Trigonal Ti2NbVCr2N6 from first principles

This crystal was derived from TiNbMoN3 (P3m1; itself made from TiN by substitution) by replacing Mo by Cr, then rearranging the Ti and Cr atoms into a pattern of space group P-3m1, then making a 1 + 1 superlattice of Nb and V (0001) planes.

Method
PBEsol: plane-wave DFT (GPAW), gave the structure
PET-OMat-S: machine-learned potential, relaxed for itself
r2SCAN: meta-GGA DFT (Quantum ESPRESSO), at the PBEsol geometry

Computing times, on virtual CPUs of a shared Intel Xeon server
Method | k-points | One run
PBEsol (GPAW) | 11×11×2 | 4.7 min on 8 CPUs
r2SCAN (Quantum ESPRESSO) | 11×11×2 | not given
PET-OMat-S | n/a | under 1 s on 1 CPU
One run is the wall time to compute the 12-atom cell from scratch, at fixed geometry with those k-points, plus any analysis of its bands, orbitals and charges, which differs between methods.

The spins were started parallel, and another order may lie lower.

Structure
The crystal is trigonal (P3m1). Its primitive cell in POSCAR format:
Ti2NbVCr2N6
1.0
2.9721 0 0
-1.486 2.5739 0
0 0 14.3101
N Ti Cr V Nb
6 2 2 1 1
Direct
0.6667 0.3333 0.4198
0.6667 0.3333 0.9188
0 0 0.2578
0 0 0.7325
0.3333 0.6667 0.0883
0.3333 0.6667 0.5762
0 0 0.0026
0.6667 0.3333 0.1733
0 0 0.4924
0.6667 0.3333 0.6599
0.3333 0.6667 0.3393
0.3333 0.6667 0.8259

Properties
Formation energy (eV/atom): PET-OMat-S gives −1.063
Spin moment per atom (μB): PBEsol gives 0.35, r2SCAN gives 0.49
Volume per atom (Å³): PBEsol gives 9.12, PET-OMat-S gives 9.43
Bulk modulus (GPa): PET-OMat-S gives 255

It has no band gap in PBEsol, and the states at the Fermi level are mainly Cr d, V d and Ti d. LDA in the program VASP disagrees on the formation energy, giving −1.367 eV/atom.

Stability
At 0 K, PET-OMat-S finds it unstable, with imaginary vibration in a supercell of 48 atoms (down to 164i cm⁻¹).